Crystal record: Ta4Cr2B (Fd-3m)

The starting structure is that of Ta4Co2C (Fd-3m), with Co replaced by Cr, and C replaced by B.

VASP relaxed the atoms and the lattice in PBE, with PBE PAW potentials (B, Cr_pv, Ta_pv), a 520 eV cutoff, Gaussian smearing of 0.1 eV and 4×4×4 k-points along the computed cell's own vectors. The spins are collinear and spin–orbit coupling is left out, so no moment has an orbital part. An atom's moment is the part within a sphere round it, so the atoms' moments needn't add up to the cell's.

Computing times, on virtual CPUs of a shared Intel Xeon server
Method | k-points | Work | Runs | Total CPU time
PBE (VASP) | 4×4×4 | 1 cell of 28 atoms, relaxed | 5 | 4.6 h
A total includes any relaxation, mostly from another method's geometry, and further runs for band edges, spin states, other properties or references, whose cells and meshes can differ.

The PBE formation energy is against the pure elements, each relaxed by the same method, and has no fitted corrections. In a test on known compounds, such values lay typically 0.05 eV per atom from measured enthalpies, and over 0.18 in one case of ten. It doesn't show whether the crystal is stable against other compounds.

The crystal is cubic (Fd-3m). Its 28-atom cell in JSON:
{"lattice_angstrom": [[0.0, 5.9427, 5.9427], [5.9427, 0.0, 5.9427], [5.9427, 5.9427, 0.0]], "species": ["B", "B", "B", "B", "Cr", "Cr", "Cr", "Cr", "Cr", "Cr", "Cr", "Cr", "Ta", "Ta", "Ta", "Ta", "Ta", "Ta", "Ta", "Ta", "Ta", "Ta", "Ta", "Ta", "Ta", "Ta", "Ta", "Ta"], "fractional": [[0.125, 0.625, 0.625], [0.625, 0.125, 0.625], [0.625, 0.625, 0.125], [0.625, 0.625, 0.625], [0.2489, 0.917, 0.917], [0.917, 0.2489, 0.917], [0.917, 0.917, 0.2489], [0.917, 0.917, 0.917], [0.0011, 0.333, 0.333], [0.333, 0.0011, 0.333], [0.333, 0.333, 0.0011], [0.333, 0.333, 0.333], [0.625, 0.125, 0.125], [0.125, 0.625, 0.125], [0.125, 0.125, 0.625], [0.125, 0.125, 0.125], [0.3098, 0.3098, 0.6902], [0.6902, 0.6902, 0.3098], [0.3098, 0.6902, 0.3098], [0.6902, 0.3098, 0.6902], [0.6902, 0.3098, 0.3098], [0.3098, 0.6902, 0.6902], [0.9402, 0.9402, 0.5598], [0.5598, 0.5598, 0.9402], [0.9402, 0.5598, 0.9402], [0.5598, 0.9402, 0.5598], [0.5598, 0.9402, 0.9402], [0.9402, 0.5598, 0.5598]]}

Spin moments in μB, in the same order of atoms:
PBE: 0.00 0.00 0.00 0.00 0.00 0.00 0.00 0.00 0.00 0.00 0.00 0.00 0.00 0.00 0.00 0.00 0.00 0.00 0.00 0.00 0.00 0.00 0.00 0.00 0.00 0.00 0.00 0.00

Property | Method and value
Net spin moment of the 28-atom cell | PBE gives 0.03 μB
Formation energy | PBE gives −0.137 eV/atom
Volume | PBE gives 14.99 Å³ per atom

In PBE the state given has no atom with a moment of 0.1 μB or more, and no gap or one of under 0.1 eV. Its spins started with sizes of 3 μB on Cr. The crystal was first relaxed from a start with parallel spins, and two other patterns of signs were then tried at that geometry. Both ended with much the same moments as the first. An order that wasn't tried may lie lower. The relaxation kept the symmetry of the atoms and their starting spins. Any distortions of under 0.02 Å were then averaged out.